Relaxed structures: BaMg2P2

In BaMg2P2, every Ba atom was replaced by Ca or Sr. Each began in the structure of BaMg2P2, and the atoms and the lattice relaxed within its symmetry.

BaMg2P2 (I4/mmm), relaxed in HSE06 (VASP):
{"group": "I4/mmm", "cell": {"a": 4.222, "c": 13.393}, "sites": [["Ba", "2a", 0, 0, 0], ["Mg", "4d", 0, 0.5, 0.25], ["P", "4e", 0, 0, 0.3606]]}

BaMg2P2 (I4/mmm), relaxed in PBEsol (Quantum ESPRESSO):
{"group": "I4/mmm", "cell": {"a": 4.207, "c": 13.179}, "sites": [["Ba", "2a", 0, 0, 0], ["Mg", "4d", 0, 0.5, 0.25], ["P", "4e", 0, 0, 0.3633]]}

CaMg2P2 (I4/mmm), unstable to distortion according to a learned potential, relaxed in PBEsol (Quantum ESPRESSO):
{"group": "I4/mmm", "cell": {"a": 4.058, "c": 12.627}, "sites": [["Ca", "2a", 0, 0, 0], ["Mg", "4d", 0, 0.5, 0.25], ["P", "4e", 0, 0, 0.3739]]}

CaMg2P2 (I4/mmm), unstable to distortion according to a learned potential, relaxed in r2SCAN (VASP):
{"group": "I4/mmm", "cell": {"a": 4.081, "c": 12.846}, "sites": [["Ca", "2a", 0, 0, 0], ["Mg", "4d", 0, 0.5, 0.25], ["P", "4e", 0, 0, 0.3695]]}

SrMg2P2 (I4/mmm), relaxed in PBEsol (Quantum ESPRESSO):
{"group": "I4/mmm", "cell": {"a": 4.129, "c": 12.897}, "sites": [["Mg", "4d", 0, 0.5, 0.25], ["P", "4e", 0, 0, 0.3688], ["Sr", "2a", 0, 0, 0]]}

SrMg2P2 (I4/mmm), relaxed in r2SCAN (VASP):
{"group": "I4/mmm", "cell": {"a": 4.153, "c": 13.123}, "sites": [["Mg", "4d", 0, 0.5, 0.25], ["P", "4e", 0, 0, 0.3647], ["Sr", "2a", 0, 0, 0]]}

SrMg2P2 (I4/mmm), held on the lattice of BaMg2P2, relaxed in HSE06 (VASP):
{"group": "I4/mmm", "cell": {"a": 4.222, "c": 13.393}, "sites": [["Mg", "4d", 0, 0.5, 0.25], ["P", "4e", 0, 0, 0.3629], ["Sr", "2a", 0, 0, 0]]}

SrMg2P2 (I4/mmm), held on the lattice of BaMg2P2, relaxed in PBEsol (Quantum ESPRESSO):
{"group": "I4/mmm", "cell": {"a": 4.207, "c": 13.179}, "sites": [["Mg", "4d", 0, 0.5, 0.25], ["P", "4e", 0, 0, 0.3659], ["Sr", "2a", 0, 0, 0]]}

SrMg2P2 (I4/mmm), held on the lattice of BaMg2P2, relaxed in r2SCAN (VASP):
{"group": "I4/mmm", "cell": {"a": 4.231, "c": 13.428}, "sites": [["Mg", "4d", 0, 0.5, 0.25], ["P", "4e", 0, 0, 0.3619], ["Sr", "2a", 0, 0, 0]]}
